Ta6Mn4Al5 (P42/mnm)

The starting structure is that of Ta2Al (P42/mnm), with the Ta on one of its sites replaced by Mn.

VASP relaxed the atoms and the lattice in PBE, with PBE PAW potentials (Al, Mn_pv, Ta_pv), a 520 eV cutoff, Gaussian smearing of 0.1 eV and 3×3×5 k-points along the computed cell's own vectors. The spins are collinear and spin–orbit coupling is left out, so no moment has an orbital part. An atom's moment is the part within a sphere round it, so the atoms' moments needn't add up to the cell's. In a test, such moments on V to Ni lay typically 0.2 to 0.4 μB from measured ordered moments. In a test, a search of spin orders like the one below ended with antiparallel spins for three in four known antiferromagnets, and with parallel ones for seven in eight ferromagnets.

Computing times, on virtual CPUs of a shared server
Method | k-points | Work | Runs | Total CPU time
PBE (VASP) | 3×3×5 | 1 cell of 30 atoms, relaxed | 4 | 3.7 h
A total includes any relaxation, mostly from another method's geometry, and further runs for band edges, spin states, other properties or references, whose cells and meshes can differ.

The PBE formation energy is against the pure elements, each relaxed by the same method, and has no fitted corrections. In a test on known compounds, such values lay typically 0.05 eV per atom from measured enthalpies, and over 0.18 in one case of ten. It doesn't show whether the crystal is stable against other compounds.

The crystal is tetragonal, P42/mnm (No. 136), with a = 9.546 Å, c = 5.140 Å. These and the sites are of the conventional cell, and the computed one has 30 atoms.

Element | Site | Position | Spin moment in PBE (μB)
Al | 2a | 0, 0, 0 | −0.01
Al | 8i | 0.0606, 0.7205, 0 | −0.02
Mn | 8i | 0.1347, 0.4639, 0 | 2.00
Ta | 4f | 0.3916, 0.3916, 0 | −0.25
Ta | 8j | 0.1826, 0.1826, 0.2513 | −0.08

Property | Method and value
Net spin moment of the 30-atom cell | PBE gives 13.26 μB
Formation energy | PBE gives −0.107 eV/atom
Volume | PBE gives 15.62 Å³ per atom

In PBE the state given has parallel spins, and no gap or one of under 0.1 eV. Its spins started with sizes of 4 μB on Mn. The crystal was first relaxed from a start with parallel spins, and two other patterns of signs were then tried at that geometry. The first state is the one given. The nearest other had antiparallel spins that cancel, and lay 5 meV per atom of Mn above it. So small a difference leaves the true order open. The relaxation kept the symmetry of the atoms and their starting spins. Any distortions of under 0.02 Å were then averaged out.